Relaxed structures: LuMo5

A uniaxial stress strained LuMo5 along [100]. Positive strain is tensile. The atoms and the rest of the lattice relaxed, so that the only stress is the imposed one.

LuMo5 (P4/mmm), relaxed in r2SCAN (our DFT code):
{"group": "P4/mmm", "cell": {"a": 3.18, "c": 10.062}, "sites": [["Lu", "1a", 0, 0, 0], ["Mo", "1d", 0.5, 0.5, 0.5], ["Mo", "2g", 0, 0, 0.3418], ["Mo", "2h", 0.5, 0.5, 0.1962]]}

LuMo5 (P4/mmm), relaxed in TM (VASP):
{"group": "P4/mmm", "cell": {"a": 3.179, "c": 10.043}, "sites": [["Lu", "1a", 0, 0, 0], ["Mo", "1d", 0.5, 0.5, 0.5], ["Mo", "2g", 0, 0, 0.3417], ["Mo", "2h", 0.5, 0.5, 0.1949]]}

LuMo5 (P4/mmm), relaxed in HSE06 (our DFT code):
{"group": "P4/mmm", "cell": {"a": 3.169, "c": 10.065}, "sites": [["Lu", "1a", 0, 0, 0], ["Mo", "1d", 0.5, 0.5, 0.5], ["Mo", "2g", 0, 0, 0.3429], ["Mo", "2h", 0.5, 0.5, 0.1991]]}

LuMo5 (P4/mmm), relaxed in HSE12+SOC (our DFT code):
{"group": "P4/mmm", "cell": {"a": 3.166, "c": 10.07}, "sites": [["Lu", "1a", 0, 0, 0], ["Mo", "1d", 0.5, 0.5, 0.5], ["Mo", "2g", 0, 0, 0.3429], ["Mo", "2h", 0.5, 0.5, 0.1994]]}

LuMo5 (P4/mmm), relaxed in optB88-vdW (CP2K):
{"group": "P4/mmm", "cell": {"a": 3.189, "c": 10.074}, "sites": [["Lu", "1a", 0, 0, 0], ["Mo", "1d", 0.5, 0.5, 0.5], ["Mo", "2g", 0, 0, 0.3413], ["Mo", "2h", 0.5, 0.5, 0.1945]]}

LuMo5 (P4/mmm), -1% uniaxial strain along [100], relaxed in r2SCAN (our DFT code):
{"group": "Pmmm", "cell": {"a": 3.148, "b": 3.188, "c": 10.095}, "sites": [["Lu", "1a", 0, 0, 0], ["Mo", "1h", 0.5, 0.5, 0.5], ["Mo", "2q", 0, 0, 0.342], ["Mo", "2t", 0.5, 0.5, 0.1963]]}

LuMo5 (P4/mmm), -1% uniaxial strain along [100], relaxed in PBEsol (our DFT code):
{"group": "Pmmm", "cell": {"a": 3.124, "b": 3.163, "c": 10.003}, "sites": [["Lu", "1a", 0, 0, 0], ["Mo", "1h", 0.5, 0.5, 0.5], ["Mo", "2q", 0, 0, 0.3417], ["Mo", "2t", 0.5, 0.5, 0.1946]]}

LuMo5 (P4/mmm), -1% uniaxial strain along [100], relaxed in HSE06 (our DFT code):
{"group": "Pmmm", "cell": {"a": 3.137, "b": 3.178, "c": 10.091}, "sites": [["Lu", "1a", 0, 0, 0], ["Mo", "1h", 0.5, 0.5, 0.5], ["Mo", "2q", 0, 0, 0.343], ["Mo", "2t", 0.5, 0.5, 0.1992]]}

LuMo5 (P4/mmm), -1% uniaxial strain along [100], relaxed in HSE12+SOC (our DFT code):
{"group": "Pmmm", "cell": {"a": 3.134, "b": 3.175, "c": 10.095}, "sites": [["Lu", "1a", 0, 0, 0], ["Mo", "1h", 0.5, 0.5, 0.5], ["Mo", "2q", 0, 0, 0.343], ["Mo", "2t", 0.5, 0.5, 0.1995]]}

LuMo5 (P4/mmm), -0.5% uniaxial strain along [100], relaxed in r2SCAN (our DFT code):
{"group": "Pmmm", "cell": {"a": 3.164, "b": 3.184, "c": 10.078}, "sites": [["Lu", "1a", 0, 0, 0], ["Mo", "1h", 0.5, 0.5, 0.5], ["Mo", "2q", 0, 0, 0.3419], ["Mo", "2t", 0.5, 0.5, 0.1963]]}

LuMo5 (P4/mmm), -0.5% uniaxial strain along [100], relaxed in PBEsol (our DFT code):
{"group": "Pmmm", "cell": {"a": 3.14, "b": 3.159, "c": 9.988}, "sites": [["Lu", "1a", 0, 0, 0], ["Mo", "1h", 0.5, 0.5, 0.5], ["Mo", "2q", 0, 0, 0.3416], ["Mo", "2t", 0.5, 0.5, 0.1945]]}

LuMo5 (P4/mmm), +0.5% uniaxial strain along [100], relaxed in r2SCAN (our DFT code):
{"group": "Pmmm", "cell": {"a": 3.176, "b": 3.196, "c": 10.048}, "sites": [["Lu", "1a", 0, 0, 0], ["Mo", "1h", 0.5, 0.5, 0.5], ["Mo", "2q", 0, 0, 0.3417], ["Mo", "2t", 0.5, 0.5, 0.1962]]}

LuMo5 (P4/mmm), +0.5% uniaxial strain along [100], relaxed in PBEsol (our DFT code):
{"group": "Pmmm", "cell": {"a": 3.151, "b": 3.171, "c": 9.958}, "sites": [["Lu", "1a", 0, 0, 0], ["Mo", "1h", 0.5, 0.5, 0.5], ["Mo", "2q", 0, 0, 0.3415], ["Mo", "2t", 0.5, 0.5, 0.1945]]}

LuMo5 (P4/mmm), +1% uniaxial strain along [100], relaxed in r2SCAN (our DFT code):
{"group": "Pmmm", "cell": {"a": 3.172, "b": 3.212, "c": 10.035}, "sites": [["Lu", "1a", 0, 0, 0], ["Mo", "1h", 0.5, 0.5, 0.5], ["Mo", "2q", 0, 0, 0.3417], ["Mo", "2t", 0.5, 0.5, 0.1962]]}

LuMo5 (P4/mmm), +1% uniaxial strain along [100], relaxed in PBEsol (our DFT code):
{"group": "Pmmm", "cell": {"a": 3.147, "b": 3.187, "c": 9.942}, "sites": [["Lu", "1a", 0, 0, 0], ["Mo", "1h", 0.5, 0.5, 0.5], ["Mo", "2q", 0, 0, 0.3414], ["Mo", "2t", 0.5, 0.5, 0.1944]]}

LuMo5 (P4/mmm), +1% uniaxial strain along [100], relaxed in TM (VASP):
{"group": "Pmmm", "cell": {"a": 3.171, "b": 3.211, "c": 10.012}, "sites": [["Lu", "1a", 0, 0, 0], ["Mo", "1h", 0.5, 0.5, 0.5], ["Mo", "2q", 0, 0, 0.3416], ["Mo", "2t", 0.5, 0.5, 0.1948]]}

LuMo5 (P4/mmm), +1% uniaxial strain along [100], relaxed in HSE06 (our DFT code):
{"group": "Pmmm", "cell": {"a": 3.16, "b": 3.201, "c": 10.041}, "sites": [["Lu", "1a", 0, 0, 0], ["Mo", "1h", 0.5, 0.5, 0.5], ["Mo", "2q", 0, 0, 0.3427], ["Mo", "2t", 0.5, 0.5, 0.199]]}

LuMo5 (P4/mmm), +1% uniaxial strain along [100], relaxed in HSE12+SOC (our DFT code):
{"group": "Pmmm", "cell": {"a": 3.156, "b": 3.198, "c": 10.046}, "sites": [["Lu", "1a", 0, 0, 0], ["Mo", "1h", 0.5, 0.5, 0.5], ["Mo", "2q", 0, 0, 0.3427], ["Mo", "2t", 0.5, 0.5, 0.1993]]}

LuMo5 (P4/mmm), +1% uniaxial strain along [100], relaxed in optB88-vdW (CP2K):
{"group": "Pmmm", "cell": {"a": 3.181, "b": 3.221, "c": 10.044}, "sites": [["Lu", "1a", 0, 0, 0], ["Mo", "1h", 0.5, 0.5, 0.5], ["Mo", "2q", 0, 0, 0.3412], ["Mo", "2t", 0.5, 0.5, 0.1944]]}

LuMo5 (P4/mmm), +1% uniaxial strain along [100], other dimensions held, relaxed in r2SCAN (our DFT code):
{"group": "Pmmm", "cell": {"a": 3.18, "b": 3.212, "c": 10.064}, "sites": [["Lu", "1a", 0, 0, 0], ["Mo", "1h", 0.5, 0.5, 0.5], ["Mo", "2q", 0, 0, 0.3419], ["Mo", "2t", 0.5, 0.5, 0.1967]]}

LuMo5 (P4/mmm), +1% uniaxial strain along [100], other dimensions held, relaxed in PBEsol (our DFT code):
{"group": "Pmmm", "cell": {"a": 3.155, "b": 3.187, "c": 9.973}, "sites": [["Lu", "1a", 0, 0, 0], ["Mo", "1h", 0.5, 0.5, 0.5], ["Mo", "2q", 0, 0, 0.3416], ["Mo", "2t", 0.5, 0.5, 0.195]]}

LuMo5 (P4/mmm), +1% uniaxial strain along [100], other dimensions held, relaxed in HSE06 (our DFT code):
{"group": "Pmmm", "cell": {"a": 3.169, "b": 3.201, "c": 10.064}, "sites": [["Lu", "1a", 0, 0, 0], ["Mo", "1h", 0.5, 0.5, 0.5], ["Mo", "2q", 0, 0, 0.3429], ["Mo", "2t", 0.5, 0.5, 0.1995]]}

LuMo5 (P4/mmm), +1% uniaxial strain along [100], other dimensions held, relaxed in HSE12+SOC (our DFT code):
{"group": "Pmmm", "cell": {"a": 3.166, "b": 3.198, "c": 10.069}, "sites": [["Lu", "1a", 0, 0, 0], ["Mo", "1h", 0.5, 0.5, 0.5], ["Mo", "2q", 0, 0, 0.3429], ["Mo", "2t", 0.5, 0.5, 0.1998]]}
